Relaxed structures: MoCoSi

In MoCoSi, every Co atom was replaced by Ru or Ir. Each began in the structure of MoCoSi, and the atoms and the lattice relaxed within its symmetry.

MoCoSi (F-43m), spin-polarized, relaxed in optB88-vdW (SIESTA):
{"group": "F-43m", "cell": {"a": 5.562}, "sites": [["Co", "4a", 0, 0, 0], ["Mo", "4d", 0.25, 0.25, 0.75], ["Si", "4c", 0.25, 0.25, 0.25]]}

MoRuSi (F-43m), relaxed in optB88-vdW (SIESTA):
{"group": "F-43m", "cell": {"a": 5.827}, "sites": [["Mo", "4d", 0.25, 0.25, 0.75], ["Ru", "4a", 0, 0, 0], ["Si", "4c", 0.25, 0.25, 0.25]]}

MoIrSi (F-43m), relaxed in PBEsol (VASP):
{"group": "F-43m", "cell": {"a": 5.805}, "sites": [["Ir", "4a", 0, 0, 0], ["Mo", "4d", 0.25, 0.25, 0.75], ["Si", "4c", 0.25, 0.25, 0.25]]}

MoIrSi (F-43m), relaxed in optB88-vdW (SIESTA):
{"group": "F-43m", "cell": {"a": 5.873}, "sites": [["Ir", "4a", 0, 0, 0], ["Mo", "4d", 0.25, 0.25, 0.75], ["Si", "4c", 0.25, 0.25, 0.25]]}

MoRuSi (F-43m), held on the lattice of MoCoSi, relaxed in PBEsol (VASP):
{"group": "F-43m", "cell": {"a": 5.491}, "sites": [["Mo", "4d", 0.25, 0.25, 0.75], ["Ru", "4a", 0, 0, 0], ["Si", "4c", 0.25, 0.25, 0.25]]}

MoRuSi (F-43m), held on the lattice of MoCoSi, relaxed in LDA (GPAW):
{"group": "F-43m", "cell": {"a": 5.454}, "sites": [["Mo", "4d", 0.25, 0.25, 0.75], ["Ru", "4a", 0, 0, 0], ["Si", "4c", 0.25, 0.25, 0.25]]}

MoRuSi (F-43m), held on the lattice of MoCoSi, relaxed in r2SCAN (VASP):
{"group": "F-43m", "cell": {"a": 5.517}, "sites": [["Mo", "4d", 0.25, 0.25, 0.75], ["Ru", "4a", 0, 0, 0], ["Si", "4c", 0.25, 0.25, 0.25]]}

MoRuSi (F-43m), held on the lattice of MoCoSi, relaxed in optB88-vdW (SIESTA):
{"group": "F-43m", "cell": {"a": 5.563}, "sites": [["Mo", "4d", 0.25, 0.25, 0.75], ["Ru", "4a", 0, 0, 0], ["Si", "4c", 0.25, 0.25, 0.25]]}
